Relaxed structures: AlBP2

Hydrostatic pressure was applied to AlBP2. The atoms and the lattice relaxed at each pressure.

AlBP2 (P3m1), relaxed in r2SCAN (VASP):
{"group": "P3m1", "cell": {"a": 3.509, "c": 5.987}, "sites": [["Al", "1c", "2/3", "1/3", 0.005], ["B", "1a", 0, 0, 0.506], ["P", "1a", 0, 0, 0.8376], ["P", "1c", "2/3", "1/3", 0.4014]]}

AlBP2 (P3m1), relaxed in LDA (GPAW):
{"group": "P3m1", "cell": {"a": 3.464, "c": 5.957}, "sites": [["Al", "1c", "2/3", "1/3", 0.0071], ["B", "1a", 0, 0, 0.5048], ["P", "1a", 0, 0, 0.8348], ["P", "1c", "2/3", "1/3", 0.4033]]}

AlBP2 (P3m1), relaxed in rSCAN (GPAW):
{"group": "P3m1", "cell": {"a": 3.508, "c": 5.987}, "sites": [["Al", "1c", "2/3", "1/3", 0.005], ["B", "1a", 0, 0, 0.506], ["P", "1a", 0, 0, 0.8375], ["P", "1c", "2/3", "1/3", 0.4015]]}

AlBP2 (P3m1), relaxed in TM (VASP):
{"group": "P3m1", "cell": {"a": 3.479, "c": 5.98}, "sites": [["Al", "1c", "2/3", "1/3", 0.007], ["B", "1a", 0, 0, 0.505], ["P", "1a", 0, 0, 0.8354], ["P", "1c", "2/3", "1/3", 0.4026]]}

AlBP2 (P3m1), relaxed in HSE12 (VASP):
{"group": "P3m1", "cell": {"a": 3.49, "c": 5.973}, "sites": [["Al", "1c", "2/3", "1/3", 0.0056], ["B", "1a", 0, 0, 0.5053], ["P", "1a", 0, 0, 0.8366], ["P", "1c", "2/3", "1/3", 0.4025]]}

AlBP2 (P3m1), at 1.5 GPa, relaxed in r2SCAN (VASP):
{"group": "P3m1", "cell": {"a": 3.491, "c": 5.969}, "sites": [["Al", "1c", "2/3", "1/3", 0.0057], ["B", "1a", 0, 0, 0.5056], ["P", "1a", 0, 0, 0.8372], ["P", "1c", "2/3", "1/3", 0.4016]]}

AlBP2 (P3m1), at 1.5 GPa, relaxed in PBEsol (VASP):
{"group": "P3m1", "cell": {"a": 3.47, "c": 5.974}, "sites": [["Al", "1c", "2/3", "1/3", 0.0076], ["B", "1a", 0, 0, 0.5046], ["P", "1a", 0, 0, 0.8345], ["P", "1c", "2/3", "1/3", 0.4034]]}

AlBP2 (P3m1), at 1.5 GPa, relaxed in LDA (GPAW):
{"group": "P3m1", "cell": {"a": 3.447, "c": 5.938}, "sites": [["Al", "1c", "2/3", "1/3", 0.0078], ["B", "1a", 0, 0, 0.5044], ["P", "1a", 0, 0, 0.8344], ["P", "1c", "2/3", "1/3", 0.4035]]}

AlBP2 (P3m1), at 1.5 GPa, relaxed in rSCAN (GPAW):
{"group": "P3m1", "cell": {"a": 3.49, "c": 5.968}, "sites": [["Al", "1c", "2/3", "1/3", 0.0057], ["B", "1a", 0, 0, 0.5056], ["P", "1a", 0, 0, 0.8371], ["P", "1c", "2/3", "1/3", 0.4016]]}

AlBP2 (P3m1), at 1.5 GPa, relaxed in TM (VASP):
{"group": "P3m1", "cell": {"a": 3.462, "c": 5.962}, "sites": [["Al", "1c", "2/3", "1/3", 0.0077], ["B", "1a", 0, 0, 0.5046], ["P", "1a", 0, 0, 0.8349], ["P", "1c", "2/3", "1/3", 0.4028]]}

AlBP2 (P3m1), at 1.5 GPa, relaxed in HSE12 (VASP):
{"group": "P3m1", "cell": {"a": 3.473, "c": 5.955}, "sites": [["Al", "1c", "2/3", "1/3", 0.0062], ["B", "1a", 0, 0, 0.505], ["P", "1a", 0, 0, 0.8362], ["P", "1c", "2/3", "1/3", 0.4026]]}

AlBP2 (P3m1), at 3 GPa, relaxed in r2SCAN (VASP):
{"group": "P3m1", "cell": {"a": 3.474, "c": 5.95}, "sites": [["Al", "1c", "2/3", "1/3", 0.0063], ["B", "1a", 0, 0, 0.5052], ["P", "1a", 0, 0, 0.8367], ["P", "1c", "2/3", "1/3", 0.4017]]}

AlBP2 (P3m1), at 3 GPa, relaxed in PBEsol (VASP):
{"group": "P3m1", "cell": {"a": 3.452, "c": 5.955}, "sites": [["Al", "1c", "2/3", "1/3", 0.0082], ["B", "1a", 0, 0, 0.5042], ["P", "1a", 0, 0, 0.8341], ["P", "1c", "2/3", "1/3", 0.4035]]}

AlBP2 (P3m1), at 3 GPa, relaxed in LDA (GPAW):
{"group": "P3m1", "cell": {"a": 3.43, "c": 5.921}, "sites": [["Al", "1c", "2/3", "1/3", 0.0084], ["B", "1a", 0, 0, 0.504], ["P", "1a", 0, 0, 0.834], ["P", "1c", "2/3", "1/3", 0.4036]]}

AlBP2 (P3m1), at 3 GPa, relaxed in rSCAN (GPAW):
{"group": "P3m1", "cell": {"a": 3.473, "c": 5.95}, "sites": [["Al", "1c", "2/3", "1/3", 0.0063], ["B", "1a", 0, 0, 0.5053], ["P", "1a", 0, 0, 0.8366], ["P", "1c", "2/3", "1/3", 0.4018]]}

AlBP2 (P3m1), at 3 GPa, relaxed in TM (VASP):
{"group": "P3m1", "cell": {"a": 3.445, "c": 5.945}, "sites": [["Al", "1c", "2/3", "1/3", 0.0084], ["B", "1a", 0, 0, 0.5042], ["P", "1a", 0, 0, 0.8345], ["P", "1c", "2/3", "1/3", 0.4029]]}

AlBP2 (P3m1), at 3 GPa, relaxed in HSE12 (VASP):
{"group": "P3m1", "cell": {"a": 3.457, "c": 5.937}, "sites": [["Al", "1c", "2/3", "1/3", 0.0068], ["B", "1a", 0, 0, 0.5046], ["P", "1a", 0, 0, 0.8358], ["P", "1c", "2/3", "1/3", 0.4027]]}

AlBP2 (P3m1), at 6 GPa, relaxed in r2SCAN (VASP):
{"group": "P3m1", "cell": {"a": 3.442, "c": 5.917}, "sites": [["Al", "1c", "2/3", "1/3", 0.0075], ["B", "1a", 0, 0, 0.5045], ["P", "1a", 0, 0, 0.8359], ["P", "1c", "2/3", "1/3", 0.402]]}

AlBP2 (P3m1), at 6 GPa, relaxed in PBEsol (VASP):
{"group": "P3m1", "cell": {"a": 3.42, "c": 5.923}, "sites": [["Al", "1c", "2/3", "1/3", 0.0096], ["B", "1a", 0, 0, 0.5035], ["P", "1a", 0, 0, 0.8332], ["P", "1c", "2/3", "1/3", 0.4038]]}

AlBP2 (P3m1), at 6 GPa, relaxed in LDA (GPAW):
{"group": "P3m1", "cell": {"a": 3.4, "c": 5.889}, "sites": [["Al", "1c", "2/3", "1/3", 0.0097], ["B", "1a", 0, 0, 0.5034], ["P", "1a", 0, 0, 0.8331], ["P", "1c", "2/3", "1/3", 0.4038]]}

AlBP2 (P3m1), at 6 GPa, relaxed in rSCAN (GPAW):
{"group": "P3m1", "cell": {"a": 3.441, "c": 5.917}, "sites": [["Al", "1c", "2/3", "1/3", 0.0075], ["B", "1a", 0, 0, 0.5046], ["P", "1a", 0, 0, 0.8359], ["P", "1c", "2/3", "1/3", 0.4021]]}

AlBP2 (P3m1), at 6 GPa, relaxed in TM (VASP):
{"group": "P3m1", "cell": {"a": 3.413, "c": 5.913}, "sites": [["Al", "1c", "2/3", "1/3", 0.0096], ["B", "1a", 0, 0, 0.5036], ["P", "1a", 0, 0, 0.8336], ["P", "1c", "2/3", "1/3", 0.4032]]}

AlBP2 (P3m1), at 6 GPa, relaxed in HSE12 (VASP):
{"group": "P3m1", "cell": {"a": 3.426, "c": 5.905}, "sites": [["Al", "1c", "2/3", "1/3", 0.008], ["B", "1a", 0, 0, 0.504], ["P", "1a", 0, 0, 0.835], ["P", "1c", "2/3", "1/3", 0.403]]}
